Relaxed structures: V3S2Te4

In V3S2Te4, the spins of the V atoms were started parallel, alternating in sign from one plane of V to the next, or absent. Indices refer to the conventional cell of the ordered crystal (P3m1). The atoms, the lattice and the sizes of the moments relaxed in each state.

V3S2Te4 (P3m1), spins ferromagnetic, relaxed in rev-vdW-DF2 (VASP):
{"group": "P3m1", "cell": {"a": 3.417, "c": 20.062}, "sites": [["S", "1b", "1/3", "2/3", 0.2738], ["S", "1b", "1/3", "2/3", 0.4141], ["Te", "1a", 0, 0, 0.5655], ["Te", "1a", 0, 0, 0.7457], ["Te", "1b", "1/3", "2/3", 0.0956], ["Te", "1b", "1/3", "2/3", 0.9156], ["V", "1a", 0, 0, 0.0058], ["V", "1a", 0, 0, 0.3432], ["V", "1b", "1/3", "2/3", 0.6554]]}

V3S2Te4 (started in P3m1), spins alternating (11-20) planes, relaxed in rev-vdW-DF2 (VASP):
{"group": "Cm", "cell": {"a": 5.92, "b": 3.411, "c": 19.903, "beta": 90.43}, "sites": [["S", "2a", 0.326, 0, 0.2733], ["S", "2a", 0.33, 0, 0.4138], ["Te", "2a", 0.0026, 0, 0.7463], ["Te", "2a", 0.336, 0, 0.9155], ["Te", "2a", 0.3405, 0, 0.0966], ["Te", "2a", 0.4985, 0.5, 0.5651], ["V", "2a", 0.0051, 0, 0.0061], ["V", "2a", 0.3337, 0, 0.6557], ["V", "2a", 0.4944, 0.5, 0.3425]]}

V3S2Te4 (P3m1), no spin, relaxed in rev-vdW-DF2 (VASP):
{"group": "P3m1", "cell": {"a": 3.415, "c": 19.876}, "sites": [["S", "1b", "1/3", "2/3", 0.2732], ["S", "1b", "1/3", "2/3", 0.4138], ["Te", "1a", 0, 0, 0.5651], ["Te", "1a", 0, 0, 0.7464], ["Te", "1b", "1/3", "2/3", 0.0967], ["Te", "1b", "1/3", "2/3", 0.9155], ["V", "1a", 0, 0, 0.0061], ["V", "1a", 0, 0, 0.3423], ["V", "1b", "1/3", "2/3", 0.6557]]}
